Relaxed structures: Ti2MoAu

Films of Ti2MoAu with (110) faces were cut to different thicknesses. Each has the bulk's composition, and bare surfaces. Indices refer to the conventional cell of the ordered crystal (P4/mmm). The in-plane lattice was held at the bulk's, and all atoms relaxed.

Ti2MoAu (P4/mmm), relaxed in r2SCAN+SOC:
{"group": "P4/mmm", "cell": {"a": 3.229, "c": 6.211}, "sites": [["Au", "1d", 0.5, 0.5, 0.5], ["Mo", "1c", 0.5, 0.5, 0], ["Ti", "2g", 0, 0, 0.2323]]}

The (110) surface of Ti2MoAu (P4/mmm), 4.5 Å film, relaxed in r2SCAN:
8
Lattice="6.2387 0 0 0 4.5634 0 0 0 15.2646" pbc="T T F"
Mo 0 0 6.635
Au 3.119 0 6.566
Ti 1.41 2.282 6.565
Ti 4.829 2.282 6.565
Mo 0 2.282 8.63
Ti 1.41 0 8.699
Ti 4.829 0 8.699
Au 3.119 2.282 8.699

The (110) surface of Ti2MoAu (P4/mmm), 4.5 Å film, relaxed in PBEsol:
8
Lattice="6.1798 0 0 0 4.5295 0 0 0 15.2646" pbc="T T F"
Mo 0 0 6.648
Au 3.09 0 6.574
Ti 1.405 2.265 6.565
Ti 4.775 2.265 6.565
Mo 0 2.265 8.617
Ti 1.405 0 8.699
Ti 4.775 0 8.699
Au 3.09 2.265 8.69

The (110) surface of Ti2MoAu (P4/mmm), 4.5 Å film, relaxed in r2SCAN+SOC:
8
Lattice="6.2109 0 0 0 4.5659 0 0 0 15.2646" pbc="T T F"
Mo 0 0 6.632
Au 3.105 0 6.566
Ti 1.415 2.283 6.564
Ti 4.796 2.283 6.564
Mo 0 2.283 8.633
Ti 1.415 0 8.701
Ti 4.796 0 8.701
Au 3.105 2.283 8.699

The (110) surface of Ti2MoAu (P4/mmm), 6.8 Å film, relaxed in r2SCAN:
12
Lattice="6.2387 0 0 0 4.5634 0 0 0 17.5293" pbc="T T F"
Au 3.119 0 6.548
Ti 1.436 2.282 6.546
Ti 4.803 2.282 6.546
Mo 0 0 6.602
Ti 1.451 0 8.765
Ti 4.788 0 8.765
Mo 0 2.282 8.765
Au 3.119 2.282 8.765
Mo 0 0 10.928
Au 3.119 0 10.981
Ti 1.436 2.282 10.983
Ti 4.803 2.282 10.983

The (110) surface of Ti2MoAu (P4/mmm), 6.8 Å film, relaxed in PBEsol:
12
Lattice="6.1798 0 0 0 4.5295 0 0 0 17.5293" pbc="T T F"
Ti 1.422 2.265 6.549
Ti 4.758 2.265 6.549
Mo 0 0 6.626
Au 3.09 0 6.564
Ti 1.439 0 8.765
Ti 4.741 0 8.765
Mo 0 2.265 8.765
Au 3.09 2.265 8.765
Mo 0 0 10.903
Au 3.09 0 10.966
Ti 1.422 2.265 10.98
Ti 4.758 2.265 10.98

The (110) surface of Ti2MoAu (P4/mmm), 6.8 Å film, relaxed in r2SCAN+SOC:
12
Lattice="6.2109 0 0 0 4.5659 0 0 0 17.5293" pbc="T T F"
Au 3.105 0 6.549
Ti 1.438 2.283 6.545
Ti 4.773 2.283 6.545
Mo 0 0 6.597
Ti 1.452 0 8.765
Ti 4.759 0 8.765
Mo 0 2.283 8.765
Au 3.105 2.283 8.765
Mo 0 0 10.932
Au 3.105 0 10.98
Ti 1.438 2.283 10.984
Ti 4.773 2.283 10.984

The (110) surface of Ti2MoAu (P4/mmm), 9.1 Å film, relaxed in r2SCAN:
16
Lattice="6.2387 0 0 0 4.5634 0 0 0 19.7939" pbc="T T F"
Au 3.119 0 6.532
Mo 0 0 6.59
Ti 1.419 2.282 6.569
Ti 4.82 2.282 6.569
Ti 1.451 0 8.727
Ti 4.788 0 8.727
Mo 0 2.282 8.762
Au 3.119 2.282 8.79
Mo 0 0 11.031
Au 3.119 0 11.004
Ti 1.451 2.282 11.067
Ti 4.788 2.282 11.067
Ti 1.419 0 13.225
Ti 4.82 0 13.225
Mo 0 2.282 13.204
Au 3.119 2.282 13.262

The (110) surface of Ti2MoAu (P4/mmm), 9.1 Å film, relaxed in PBEsol:
16
Lattice="6.1798 0 0 0 4.5295 0 0 0 19.7939" pbc="T T F"
Mo 0 0 6.621
Au 3.09 0 6.559
Ti 1.408 2.265 6.58
Ti 4.771 2.265 6.58
Ti 1.439 0 8.74
Ti 4.741 0 8.74
Mo 0 2.265 8.771
Au 3.09 2.265 8.792
Mo 0 0 11.023
Au 3.09 0 11.001
Ti 1.439 2.265 11.053
Ti 4.741 2.265 11.053
Ti 1.408 0 13.213
Ti 4.771 0 13.213
Mo 0 2.265 13.173
Au 3.09 2.265 13.235

The (110) surface of Ti2MoAu (P4/mmm), 9.1 Å film, relaxed in r2SCAN+SOC:
16
Lattice="6.2109 0 0 0 4.5659 0 0 0 19.7939" pbc="T T F"
Au 3.105 0 6.533
Mo 0 0 6.588
Ti 1.424 2.283 6.565
Ti 4.787 2.283 6.565
Ti 1.452 0 8.727
Ti 4.759 0 8.727
Mo 0 2.283 8.762
Au 3.105 2.283 8.784
Mo 0 0 11.032
Au 3.105 0 11.01
Ti 1.452 2.283 11.067
Ti 4.759 2.283 11.067
Ti 1.424 0 13.229
Ti 4.787 0 13.229
Mo 0 2.283 13.206
Au 3.105 2.283 13.261

The (110) surface of Ti2MoAu (P4/mmm), 11.3 Å film, relaxed in r2SCAN:
20
Lattice="6.2387 0 0 0 4.5634 0 0 0 22.0586" pbc="T T F"
Au 3.119 0 6.531
Mo 0 0 6.594
Ti 1.425 2.282 6.56
Ti 4.814 2.282 6.56
Ti 1.449 0 8.74
Ti 4.79 0 8.74
Mo 0 2.282 8.755
Au 3.119 2.282 8.77
Mo 0 0 11.029
Au 3.119 0 11.029
Ti 1.449 2.282 11.029
Ti 4.79 2.282 11.029
Ti 1.449 0 13.319
Ti 4.79 0 13.319
Mo 0 2.282 13.304
Au 3.119 2.282 13.289
Mo 0 0 15.464
Au 3.119 0 15.527
Ti 1.425 2.282 15.499
Ti 4.814 2.282 15.499

The (110) surface of Ti2MoAu (P4/mmm), 11.3 Å film, relaxed in PBEsol:
20
Lattice="6.1798 0 0 0 4.5295 0 0 0 22.0586" pbc="T T F"
Mo 0 0 6.636
Au 3.09 0 6.567
Ti 1.413 2.265 6.58
Ti 4.767 2.265 6.58
Ti 1.438 0 8.76
Ti 4.742 0 8.76
Mo 0 2.265 8.773
Au 3.09 2.265 8.782
Mo 0 0 11.029
Au 3.09 0 11.029
Ti 1.436 2.265 11.029
Ti 4.743 2.265 11.029
Ti 1.438 0 13.299
Ti 4.742 0 13.299
Mo 0 2.265 13.286
Au 3.09 2.265 13.277
Mo 0 0 15.423
Au 3.09 0 15.491
Ti 1.413 2.265 15.479
Ti 4.767 2.265 15.479

The (110) surface of Ti2MoAu (P4/mmm), 11.3 Å film, relaxed in r2SCAN+SOC:
20
Lattice="6.2109 0 0 0 4.5659 0 0 0 22.0586" pbc="T T F"
Au 3.105 0 6.531
Mo 0 0 6.589
Ti 1.428 2.283 6.554
Ti 4.783 2.283 6.554
Ti 1.45 0 8.739
Ti 4.761 0 8.739
Mo 0 2.283 8.753
Au 3.105 2.283 8.763
Mo 0 0 11.029
Au 3.105 0 11.029
Ti 1.45 2.283 11.029
Ti 4.761 2.283 11.029
Ti 1.45 0 13.32
Ti 4.761 0 13.32
Mo 0 2.283 13.306
Au 3.105 2.283 13.295
Mo 0 0 15.47
Au 3.105 0 15.527
Ti 1.428 2.283 15.504
Ti 4.783 2.283 15.504
